Relaxed structures: HfWO5

Biaxial strain was applied to HfWO5 in the (100) plane. Positive strain is tensile. Indices refer to the conventional cell of the ordered crystal (Pm). The atoms and the rest of the lattice relaxed, so that the only stress is the imposed one.

HfWO5 (Pm), -1.5% biaxial strain in the (100) plane, relaxed in PBE (VASP):
{"group": "Pm", "cell": {"a": 3.939, "b": 3.768, "c": 6.558, "beta": 98.42}, "sites": [["Hf", "1a", 0.3039, 0, 0.2118], ["O", "1a", 0.2015, 0, 0.8352], ["O", "1a", 0.608, 0, 0.5083], ["O", "1a", 0.7537, 0, 0.0917], ["O", "1b", 0.2206, 0.5, 0.2733], ["O", "1b", 0.685, 0.5, 0.7955], ["W", "1a", 0.7273, 0, 0.7843]]}

HfWO5 (Pm), -0.75% biaxial strain in the (100) plane, relaxed in PBE (VASP):
{"group": "Pm", "cell": {"a": 3.926, "b": 3.797, "c": 6.608, "beta": 98.93}, "sites": [["Hf", "1a", 0.307, 0, 0.2116], ["O", "1a", 0.1995, 0, 0.8357], ["O", "1a", 0.6006, 0, 0.511], ["O", "1a", 0.7561, 0, 0.0919], ["O", "1b", 0.2287, 0.5, 0.2683], ["O", "1b", 0.6865, 0.5, 0.7959], ["W", "1a", 0.7216, 0, 0.7855]]}

HfWO5 (Pm), +0.75% biaxial strain in the (100) plane, relaxed in PBE (VASP):
{"group": "Pm", "cell": {"a": 3.905, "b": 3.854, "c": 6.709, "beta": 100.23}, "sites": [["Hf", "1a", 0.3154, 0, 0.2111], ["O", "1a", 0.1942, 0, 0.8368], ["O", "1a", 0.5845, 0, 0.5161], ["O", "1a", 0.7626, 0, 0.0926], ["O", "1b", 0.2496, 0.5, 0.2582], ["O", "1b", 0.6841, 0.5, 0.7972], ["W", "1a", 0.7096, 0, 0.7879]]}

HfWO5 (Pm), +1.5% biaxial strain in the (100) plane, relaxed in PBE (VASP):
{"group": "Pm", "cell": {"a": 3.896, "b": 3.883, "c": 6.759, "beta": 100.99}, "sites": [["Hf", "1a", 0.3205, 0, 0.2107], ["O", "1a", 0.1912, 0, 0.8375], ["O", "1a", 0.5749, 0, 0.5185], ["O", "1a", 0.7668, 0, 0.0932], ["O", "1b", 0.2629, 0.5, 0.2533], ["O", "1b", 0.6813, 0.5, 0.7978], ["W", "1a", 0.7025, 0, 0.7891]]}

HfWO5 (Pm), +1.5% biaxial strain in the (100) plane, other dimensions held, relaxed in PBE (VASP):
{"group": "Pm", "cell": {"a": 3.916, "b": 3.883, "c": 6.758, "beta": 99.69}, "sites": [["Hf", "1a", 0.315, 0, 0.2124], ["O", "1a", 0.1932, 0, 0.8362], ["O", "1a", 0.5807, 0, 0.5184], ["O", "1a", 0.7606, 0, 0.0919], ["O", "1b", 0.2528, 0.5, 0.2558], ["O", "1b", 0.6877, 0.5, 0.7972], ["W", "1a", 0.71, 0, 0.7881]]}
